Hexagonal Mn2RuCoGe2 from first principles

Mn2RuCoGe2 was built from Mn2IrCoGe2 (P-6m2; itself made from MnCoGe by substitution) by replacing Ir by Ru.

Method
Structure relaxed by PBEsol in a DFT program. Also run on that structure: r2SCAN. Relaxed separately: the machine-learned potential PET-OMat-S.

Computing times, on virtual CPUs of a shared Intel Xeon (Granite Rapids) server
Method | k-points | One run
PBEsol | 10×10×7 | 3.3 min on 1 CPU
r2SCAN | 10×10×7 | 3.1 min on 2 CPUs
PET-OMat-S | n/a | under 1 s on 1 CPU
One run is the wall time to compute the 6-atom cell from scratch, at fixed geometry with those k-points, plus any analysis of its bands, orbitals and charges, which differs between methods.

The density of states is a broadened average over interpolated bands, and can be 20% or more from the value at the Fermi level itself. The formation energy's elemental references include antiferromagnetic fcc Mn. Bulk Mn2RuCoGe2 was computed with parallel spins. At its relaxed geometry under PBEsol, the lower of two antiparallel starts ends within 15 meV per magnetic atom, so the true order is left open.

Structure
The crystal is hexagonal (P-6m2). Its primitive cell in extended XYZ format, in Å:
6
Lattice="4.1456 0 0 -2.0728 3.5902 0 0 0 5.0574" pbc="T T T"
Mn 0 2.393 3.777
Mn 0 2.393 1.28
Co 0 0 2.529
Ge 2.073 1.197 2.529
Ge 0 0 0
Ru 2.073 1.197 0

Properties
Formation energy (eV/atom): PBEsol gives −0.149, PET-OMat-S gives −0.155
Spin moment per atom (μB): PBEsol gives 0.93, r2SCAN gives 1.28
Volume per atom (Å³): PBEsol gives 12.55, PET-OMat-S gives 13.24
Bulk modulus (GPa): PET-OMat-S gives 142
Density of states at E_F (states/eV per atom): PBEsol gives 0.70, r2SCAN gives 0.56

It has no band gap in PBEsol, and the states at the Fermi level are mainly Mn d and Co d.

Stability
At 0 K, PET-OMat-S finds no imaginary vibration in a supercell of 48 atoms.